Relaxed structures: MoPt7

One point defect at a time was put into MoPt7: Mo vacancy; Pt-on-Mo antisite; Pt vacancy (next to 12 Pt). The perfect cell has 40 atoms. Its lattice was held, and the atoms relaxed.

A neutral Mo vacancy in MoPt7 (I4/mmm), 40-atom cell, relaxed in r2SCAN:
{"group": "I4/m", "cell": {"a": 8.795, "c": 15.792}, "sites": [["Mo", "8h", 0.101, 0.3032, 0.5], ["Pt", "2b", 0, 0, 0.5], ["Pt", "4e", 0, 0, 0.2512], ["Pt", "8g", 0, 0.5, 0.1199], ["Pt", "8h", 0.101, 0.2971, 0], ["Pt", "16i", 0.0983, 0.7997, 0.1197], ["Pt", "16i", 0.099, 0.2989, 0.2465], ["Pt", "16i", 0.1007, 0.7999, 0.3796]]}

A neutral Mo vacancy in MoPt7 (I4/mmm), 40-atom cell, relaxed in PBEsol:
{"group": "I4/m", "cell": {"a": 8.742, "c": 15.714}, "sites": [["Mo", "8h", 0.1007, 0.3029, 0.5], ["Pt", "2b", 0, 0, 0.5], ["Pt", "4e", 0, 0, 0.2513], ["Pt", "8g", 0, 0.5, 0.1204], ["Pt", "8h", 0.101, 0.2973, 0], ["Pt", "16i", 0.0982, 0.8, 0.1201], ["Pt", "16i", 0.0993, 0.2992, 0.247], ["Pt", "16i", 0.1008, 0.7998, 0.3792]]}

A neutral Pt-on-Mo antisite in MoPt7 (I4/mmm), 40-atom cell, relaxed in r2SCAN:
{"group": "I4/m", "cell": {"a": 8.795, "c": 15.792}, "sites": [["Mo", "8h", 0.0976, 0.3033, 0.5], ["Pt", "2a", 0, 0, 0], ["Pt", "2b", 0, 0, 0.5], ["Pt", "4e", 0, 0, 0.252], ["Pt", "8g", 0, 0.5, 0.1215], ["Pt", "8h", 0.1017, 0.3062, 0], ["Pt", "16i", 0.1002, 0.7966, 0.1219], ["Pt", "16i", 0.1007, 0.3001, 0.2482], ["Pt", "16i", 0.1008, 0.8009, 0.3797]]}

A neutral Pt-on-Mo antisite in MoPt7 (I4/mmm), 40-atom cell, relaxed in PBEsol:
{"group": "I4/m", "cell": {"a": 8.742, "c": 15.714}, "sites": [["Mo", "8h", 0.0981, 0.3027, 0.5], ["Pt", "2a", 0, 0, 0], ["Pt", "2b", 0, 0, 0.5], ["Pt", "4e", 0, 0, 0.252], ["Pt", "8g", 0, 0.5, 0.1216], ["Pt", "8h", 0.1019, 0.3056, 0], ["Pt", "16i", 0.1001, 0.797, 0.1223], ["Pt", "16i", 0.1006, 0.8007, 0.3793], ["Pt", "16i", 0.1007, 0.3002, 0.2484]]}

A neutral Pt vacancy (next to 12 Pt) in MoPt7 (I4/mmm), 40-atom cell, relaxed in r2SCAN:
{"group": "I4", "cell": {"a": 8.795, "c": 15.792}, "sites": [["Mo", "2a", 0, 0, 0.6026], ["Mo", "8c", 0.0996, 0.2991, 0.0991], ["Pt", "2a", 0, 0, 0.0966], ["Pt", "2a", 0, 0, 0.3469], ["Pt", "4b", 0, 0.5, 0.2213], ["Pt", "4b", 0, 0.5, 0.4789], ["Pt", "8c", 0.098, 0.8008, 0.9775], ["Pt", "8c", 0.0985, 0.2971, 0.8474], ["Pt", "8c", 0.0986, 0.2998, 0.601], ["Pt", "8c", 0.0993, 0.8026, 0.7226], ["Pt", "8c", 0.1002, 0.7999, 0.2203], ["Pt", "8c", 0.1009, 0.8, 0.4795], ["Pt", "8c", 0.1037, 0.3006, 0.3528]]}

A neutral Pt vacancy (next to 12 Pt) in MoPt7 (I4/mmm), 40-atom cell, relaxed in PBEsol:
{"group": "I4", "cell": {"a": 8.742, "c": 15.714}, "sites": [["Mo", "2a", 0, 0, 0.402], ["Mo", "8c", 0.0997, 0.2993, 0.8993], ["Pt", "2a", 0, 0, 0.1472], ["Pt", "2a", 0, 0, 0.897], ["Pt", "4b", 0, 0.5, 0.0217], ["Pt", "4b", 0, 0.5, 0.2785], ["Pt", "8c", 0.0981, 0.8008, 0.7773], ["Pt", "8c", 0.0986, 0.2966, 0.6477], ["Pt", "8c", 0.0989, 0.2999, 0.4008], ["Pt", "8c", 0.0992, 0.8025, 0.5228], ["Pt", "8c", 0.1003, 0.7998, 0.0208], ["Pt", "8c", 0.1009, 0.7999, 0.2791], ["Pt", "8c", 0.103, 0.3008, 0.1525]]}
